Orthorhombic Sr4AuIn3 from first principles

Sr4AuIn3 was derived from Sr4AuZn3 (Pmm2) by replacing Zn by In.

The geometry is from r2SCAN (our DFT code, 500 eV cutoff) under symmetry constraints. Values from the hybrid HSE06 (our DFT code), PBEsol (our DFT code) and the machine-learned potential SevenNet-0 follow a separate relaxation.

Computing times, on virtual CPUs of a shared AMD EPYC server
Method | k-points | One run
r2SCAN (our DFT code) | 8×8×3 | 2.3 min on 1 CPU
PBEsol (our DFT code) | 8×8×3 | 96 s on 1 CPU
SCAN+rVV10 (VASP) | 8×8×3 | not given
r2SCAN+rVV10 (our DFT code) | 8×8×3 | 75 s on 1 CPU
HSE06 (our DFT code) | 7×7×3 | 63 s on 6 CPUs
HSE12 (our DFT code) | 7×7×3 | 74 s on 6 CPUs
SevenNet-0 | n/a | under 1 s on 1 CPU
One run is the wall time to compute the 8-atom cell from scratch, at fixed geometry with those k-points, plus any analysis of its bands, orbitals and charges, which differs between methods.

HSE06 tends to make a metal's bands too wide and its moments too large, so a GGA is often nearer to measurement. The density of states is a broadened average over interpolated bands, and can be 20% or more from the value at the Fermi level itself.

data_Sr4AuIn3
_symmetry_space_group_name_H-M 'Pmm2'
_symmetry_Int_Tables_number 25
_cell_length_a 4.444
_cell_length_b 4.957
_cell_length_c 12.38
_cell_angle_alpha 90
_cell_angle_beta 90
_cell_angle_gamma 90
loop_
_atom_site_label
_atom_site_fract_x
_atom_site_fract_y
_atom_site_fract_z
In1 0 0.5 0.5858
In2 0.5 0 0.2199
In3 0.5 0.5 0.0731
Sr1 0 0 0.9923
Sr2 0 0.5 0.297
Sr3 0.5 0 0.515
Sr4 0.5 0.5 0.7882
Au1 0 0 0.7097

Property | r2SCAN | HSE06 | PBEsol | SevenNet-0
Formation energy (eV/atom) | −0.587 | −0.502 | −0.490 | −0.538
Volume per atom (Å³) | 34.09 | 34.68 | 32.59 | 34.94
Bulk modulus (GPa) | 30 | n/a | 30 | 30
Density of states at E_F (states/eV per atom) | 0.65 | 0.60 | 0.70 | n/a
Shear modulus (GPa) | 16 | n/a | 15 | 10
Debye temperature from elasticity (K) | 175 | n/a | 169 | 139
Highest phonon at Γ (cm⁻¹) | n/a | n/a | 143 | 102

It has no band gap in r2SCAN. It has none in HSE06 or HSE12 either.

At 0 K, PBEsol finds no imaginary vibration at the zone centre.